Computed properties of IrRu2NiAl4 (Pmm2)

IrRu2NiAl4 was derived from IrPt2NiAl4 (Pmm2; itself made from NiAl by substitution) by replacing Pt by Ru.

Structure relaxed by PBEsol in the program VASP.

Computing times, on virtual CPUs of a shared server
Method | k-points | One run
PBEsol (VASP) | 13×9×5 | 3.3 min on 1 CPU
r2SCAN (VASP) | 13×9×5 | 3.1 min on 6 CPUs
One run is the wall time to compute the 8-atom cell from scratch, at fixed geometry with those k-points, plus any analysis of its bands, orbitals and charges, which differs between methods.

The density of states is a broadened average over interpolated bands, and can be 20% or more from the value at the Fermi level itself. The properties listed below are for a state with no moment on Ni.

Formation energy (eV/atom): PBEsol gives −0.772
Volume per atom (Å³): PBEsol gives 12.91
Density of states at E_F (states/eV per atom): PBEsol gives 0.21

It has no band gap in PBEsol. The machine-learned potential MACE-MPA-0 has no result, as it relaxes the parent to another structure.

The crystal is orthorhombic (Pmm2). Its primitive cell in POSCAR format:
IrRu2NiAl4
1.0
3.0039 0 0
0 4.1377 0
0 0 8.3073
Al Ni Ir Ru
4 1 1 2
Direct
0.5 0.5 0.0055
0.5 0 0.7516
0.5 0.5 0.496
0.5 0 0.248
0 0 0.5026
0 0.5 0.7394
0 0 0.997
0 0.5 0.2599